Relaxed structures: CdZn2SSe2

In CdZn2SSe2, one Se atom in 10 was replaced by P, Br or Bi. All runs used one cell of 30 atoms, in which the atoms and the lattice relaxed.

CdZn2SSe2 (I-4m2), relaxed in r2SCAN:
{"group": "I-4m2", "cell": {"a": 4.027, "c": 17.371}, "sites": [["Cd", "2b", 0, 0, 0.5], ["S", "2c", 0, 0.5, 0.25], ["Se", "4f", 0, 0.5, 0.597], ["Zn", "4e", 0, 0, 0.1774]]}

P substituting for Se in CdZn2SSe2 (I-4m2), 1 in 10, spin-polarized, relaxed in r2SCAN:
30
Lattice="4.0239 7.9185 0 8.0519 -3.9612 0 6.0379 1.9786 -8.7551" pbc="T T T"
Cd 16.096 3.759 -8.734
Cd 8.056 4.156 -8.734
Se 10.064 -0.002 -7.069
Se 14.086 -0.001 -7.076
Se 10.069 3.963 -7.066
Se 14.082 3.952 -7.066
Se 10.066 7.915 -7.076
Zn 6.038 1.979 -5.648
Zn 10.064 1.979 -5.635
Zn 14.078 1.973 -5.638
Zn 10.074 5.942 -5.638
Zn 14.088 5.936 -5.635
S 4.036 1.988 -4.391
S 8.04 1.969 -4.391
S 12.083 1.98 -4.378
S 8.05 5.938 -4.377
S 12.068 5.935 -4.378
Zn 4.029 0.014 -3.104
Zn 8.047 3.944 -3.104
Zn 12.076 3.957 -3.104
Zn 8.115 -0.003 -3.05
Zn 3.96 3.961 -3.05
P 10.064 -0.002 -1.799
Se 6.037 -0.037 -1.704
Se 2.013 0.123 -1.688
Se 10.063 3.834 -1.688
Se 6.039 3.994 -1.704
Cd 6.034 -2.044 -0.005
Cd 6.038 1.979 -0.013
Cd 6.041 6.001 -0.005

P substituting for Se in CdZn2SSe2 (I-4m2), 1 in 10, spin-polarized, relaxed in PBEsol:
30
Lattice="3.9936 7.8742 0 7.9917 -3.9393 0 5.9926 1.9675 -8.685" pbc="T T T"
Cd 11.988 -0.047 -8.682
Cd 11.983 7.917 -8.682
Se 9.988 -0.002 -7.013
Se 13.993 -0.005 -7.024
Se 9.985 3.935 -7.016
Se 13.986 3.935 -7.016
Se 9.977 7.874 -7.024
Zn 5.993 1.967 -5.598
Zn 9.988 1.968 -5.585
Zn 13.973 1.962 -5.6
Zn 9.997 5.907 -5.6
Zn 13.983 5.902 -5.585
S 4.005 1.977 -4.35
S 7.981 1.958 -4.35
S 11.993 1.965 -4.343
S 7.989 5.905 -4.346
S 11.977 5.905 -4.343
Zn 3.994 0.009 -3.079
Zn 7.992 3.926 -3.079
Zn 11.985 3.935 -3.082
Zn 8.064 -0.004 -3.016
Zn 3.921 3.939 -3.016
P 9.988 -0.002 -1.762
Se 5.992 -0.029 -1.689
Se 1.996 0.09 -1.671
Se 9.989 3.845 -1.671
Se 5.993 3.964 -1.689
Cd 9.981 1.777 -0.01
Cd 5.993 1.967 -0.004
Cd 2.005 2.158 -0.01

Br substituting for Se in CdZn2SSe2 (I-4m2), 1 in 10, relaxed in r2SCAN:
30
Lattice="4.0574 8.0649 0 8.1226 -4.0364 0 6.09 2.0142 -8.7973" pbc="T T T"
Cd 8.117 3.894 -8.658
Cd 16.243 4.163 -8.658
Se 10.151 -0.004 -7.1
Se 14.168 0.009 -7.076
Se 10.183 4.032 -7.067
Se 14.177 4.025 -7.067
Se 10.192 8.048 -7.076
Zn 6.09 2.014 -5.688
Zn 10.164 1.998 -5.68
Zn 14.223 2.019 -5.653
Zn 10.137 6.038 -5.653
Zn 14.196 6.059 -5.68
S 4.055 1.999 -4.418
S 8.125 2.03 -4.418
S 12.181 2.016 -4.398
S 8.119 6.047 -4.391
S 12.179 6.04 -4.398
Zn 7.952 0.007 -3.258
Zn 4.228 4.021 -3.258
Zn 4.063 -0.004 -3.118
Zn 8.117 4.033 -3.118
Zn 12.18 4.028 -3.106
Se 2.033 0.036 -1.719
Se 6.083 -0.007 -1.703
Br 10.151 -0.004 -1.747
Se 6.097 4.035 -1.703
Se 10.147 3.992 -1.719
Cd 6.078 -2.045 -0.015
Cd 6.09 2.014 -0.003
Cd 6.102 6.074 -0.015

Br substituting for Se in CdZn2SSe2 (I-4m2), 1 in 10, relaxed in PBEsol:
30
Lattice="4.0294 8.0091 0 8.0626 -4.0064 0 6.046 2.0013 -8.7292" pbc="T T T"
Cd 8.057 3.871 -8.59
Cd 16.127 4.134 -8.59
Se 10.077 -0.002 -7.05
Se 14.061 0.011 -7.025
Se 10.112 4.009 -7.02
Se 14.072 3.996 -7.02
Se 10.123 7.995 -7.025
Zn 6.046 2.001 -5.641
Zn 10.088 1.989 -5.64
Zn 14.119 2.006 -5.608
Zn 10.065 6 -5.608
Zn 14.096 6.016 -5.64
S 4.025 1.985 -4.385
S 8.067 2.018 -4.385
S 12.09 2.008 -4.367
S 8.061 6.006 -4.357
S 12.094 5.997 -4.367
Zn 7.909 0.007 -3.222
Zn 4.183 3.996 -3.222
Zn 4.038 -0.002 -3.093
Zn 8.054 4.005 -3.093
Zn 12.092 4.003 -3.082
Se 2.02 0.04 -1.703
Se 6.041 -0.009 -1.684
Br 10.077 -0.002 -1.727
Se 6.051 4.012 -1.684
Se 10.072 3.963 -1.703
Cd 6.032 -2.035 -0.017
Cd 6.046 2.001 -0.008
Cd 6.06 6.038 -0.017

Bi substituting for Se in CdZn2SSe2 (I-4m2), 1 in 10, spin-polarized, relaxed in r2SCAN:
30
Lattice="4.0758 7.9628 0 8.1569 -3.984 0 6.1163 1.9894 -8.8471" pbc="T T T"
Cd 8.152 3.986 -8.616
Cd 16.314 3.972 -8.616
Se 10.195 -0.003 -7.16
Se 14.183 -0.001 -7.121
Se 10.26 3.944 -7.103
Se 14.205 4.013 -7.103
Se 10.283 7.959 -7.121
Zn 6.116 1.989 -5.718
Zn 10.23 1.952 -5.68
Zn 14.28 2.005 -5.71
Zn 10.185 5.953 -5.71
Zn 14.235 6.005 -5.68
S 4.093 1.962 -4.487
S 8.14 2.017 -4.487
S 12.284 2.004 -4.445
S 8.154 5.971 -4.45
S 12.182 5.954 -4.445
Zn 4.017 0.007 -3.153
Zn 7.988 0.016 -3.203
Zn 4.244 3.962 -3.203
Zn 8.215 3.971 -3.153
Zn 12.233 3.979 -3.129
Bi 10.195 -0.003 -1.79
Se 6.009 -0.019 -1.736
Se 2.013 0.108 -1.709
Se 10.219 3.871 -1.709
Se 6.223 3.997 -1.736
Cd 6.094 -2.035 -0.039
Cd 6.116 1.989 -0.031
Cd 6.138 6.014 -0.039

Bi substituting for Se in CdZn2SSe2 (I-4m2), 1 in 10, spin-polarized, relaxed in PBEsol:
30
Lattice="4.0489 7.8963 0 8.1021 -3.9503 0 6.0755 1.973 -8.7889" pbc="T T T"
Cd 16.207 3.929 -8.555
Cd 8.095 3.963 -8.555
Se 10.127 -0.002 -7.121
Se 14.082 -0.001 -7.079
Se 10.194 3.909 -7.061
Se 14.108 3.983 -7.061
Se 10.22 7.893 -7.079
Zn 6.076 1.973 -5.68
Zn 14.186 1.989 -5.674
Zn 10.116 5.903 -5.674
Zn 10.163 1.934 -5.639
Zn 14.139 5.958 -5.639
S 4.064 1.946 -4.458
S 8.087 2 -4.458
S 12.202 1.987 -4.415
S 8.1 5.921 -4.421
S 12.1 5.906 -4.415
Zn 7.93 0.017 -3.18
Zn 4.221 3.929 -3.18
Zn 3.988 0.007 -3.131
Zn 8.163 3.939 -3.131
Zn 12.151 3.946 -3.108
Bi 10.127 -0.002 -1.778
Se 5.968 -0.021 -1.72
Se 1.999 0.119 -1.696
Se 10.152 3.827 -1.696
Se 6.183 3.967 -1.72
Cd 6.052 -2.026 -0.041
Cd 6.076 1.973 -0.03
Cd 6.099 5.972 -0.041
